Relaxed structures: Pd2AgSn2

Films of Pd2AgSn2 with (10-10) faces were cut to different thicknesses. Each has the bulk's composition, and bare surfaces. Indices refer to the conventional cell of the ordered crystal (P-3m1). The in-plane lattice was held at the bulk's, and all atoms relaxed.

Pd2AgSn2 (P-3m1), relaxed in PBEsol (VASP):
{"group": "P-3m1", "cell": {"a": 4.523, "c": 5.44}, "sites": [["Ag", "1a", 0, 0, 0], ["Pd", "2d", "1/3", "2/3", 0.1749], ["Sn", "2d", "1/3", "2/3", 0.6731]]}

The (10-10) surface of Pd2AgSn2 (P-3m1), 3.9 Å film, relaxed in r2SCAN (VASP):
5
Lattice="4.5614 0 0 0 5.4757 0 0 0 15.6111" pbc="T T F"
Sn 0 3.678 6.502
Pd 0 0.977 6.65
Ag 2.281 0 7.806
Pd 0 4.499 8.961
Sn 0 1.798 9.109

The (10-10) surface of Pd2AgSn2 (P-3m1), 3.9 Å film, relaxed in PBEsol (VASP):
5
Lattice="4.5226 0 0 0 5.4396 0 0 0 15.6111" pbc="T T F"
Sn 0 3.666 6.498
Pd 0 0.976 6.656
Ag 2.261 0 7.806
Pd 0 4.463 8.955
Sn 0 1.773 9.113

The (10-10) surface of Pd2AgSn2 (P-3m1), 7.8 Å film, relaxed in r2SCAN (VASP):
10
Lattice="4.5614 0 0 0 5.4757 0 0 0 19.5278" pbc="T T F"
Sn 0 3.634 6.595
Pd 0 0.952 6.715
Ag 2.281 5.106 7.576
Sn 0 1.837 9.152
Pd 0 4.59 9.249
Pd 2.281 0.886 10.279
Sn 2.281 3.639 10.376
Ag 0 0.37 11.952
Pd 2.281 4.524 12.813
Sn 2.281 1.842 12.933

The (10-10) surface of Pd2AgSn2 (P-3m1), 7.8 Å film, relaxed in PBEsol (VASP):
10
Lattice="4.5226 0 0 0 5.4396 0 0 0 19.5278" pbc="T T F"
Sn 0 3.608 6.619
Pd 0 0.934 6.733
Ag 2.261 5.082 7.614
Sn 0 1.827 9.158
Pd 0 4.571 9.251
Pd 2.261 0.869 10.277
Sn 2.261 3.613 10.37
Ag 0 0.358 11.914
Pd 2.261 4.506 12.795
Sn 2.261 1.831 12.909

The (10-10) surface of Pd2AgSn2 (P-3m1), 11.8 Å film, relaxed in r2SCAN (VASP):
15
Lattice="4.5614 0 0 0 5.4757 0 0 0 23.4445" pbc="T T F"
Sn 0 3.621 6.509
Pd 0 0.938 6.66
Ag 2.281 5.118 7.54
Sn 0 1.839 9.107
Pd 0 4.58 9.111
Pd 2.281 0.993 10.36
Sn 2.281 3.718 10.386
Ag 0 0 11.722
Sn 2.281 1.758 13.058
Pd 2.281 4.483 13.084
Pd 0 0.896 14.334
Sn 0 3.637 14.337
Ag 2.281 0.358 15.904
Pd 0 4.537 16.785
Sn 0 1.855 16.935

The (10-10) surface of Pd2AgSn2 (P-3m1), 11.8 Å film, relaxed in PBEsol (VASP):
15
Lattice="4.5226 0 0 0 5.4396 0 0 0 23.4445" pbc="T T F"
Sn 0 3.599 6.552
Pd 0 0.924 6.697
Ag 2.261 5.103 7.601
Sn 0 1.826 9.133
Pd 0 4.557 9.136
Pd 2.261 0.967 10.364
Sn 2.261 3.69 10.409
Ag 0 0 11.722
Sn 2.261 1.749 13.035
Pd 2.261 4.473 13.08
Pd 0 0.883 14.309
Sn 0 3.614 14.312
Ag 2.261 0.337 15.843
Pd 0 4.516 16.748
Sn 0 1.841 16.892
